Relaxed structures: ZrTi3Si4

In ZrTi3Si4, every Ti atom was replaced by Nb, Hf, Ta or W. Each began in the structure of ZrTi3Si4, and the atoms and the lattice relaxed within its symmetry.

ZrNb3Si4 (Pmm2), unstable to distortion according to a learned potential, relaxed in PBEsol (VASP):
{"group": "Pmm2", "cell": {"a": 3.607, "b": 7.585, "c": 4.654}, "sites": [["Nb", "1a", 0, 0, 0.049], ["Nb", "1c", 0.5, 0, 0.5493], ["Nb", "1d", 0.5, 0.5, 0.5491], ["Si", "2g", 0, 0.2473, 0.5517], ["Si", "2h", 0.5, 0.2434, 0.0531], ["Zr", "1b", 0, 0.5, 0.0491]]}

ZrW3Si4 (Pmm2), held on the lattice of ZrTi3Si4, relaxed in PBEsol (VASP):
{"group": "Pmm2", "cell": {"a": 3.66, "b": 7.489, "c": 4.436}, "sites": [["Si", "2g", 0, 0.2433, 0.565], ["Si", "2h", 0.5, 0.2383, 0.0972], ["W", "1a", 0, 0, 0.0101], ["W", "1c", 0.5, 0, 0.5286], ["W", "1d", 0.5, 0.5, 0.5213], ["Zr", "1b", 0, 0.5, 0.0217]]}
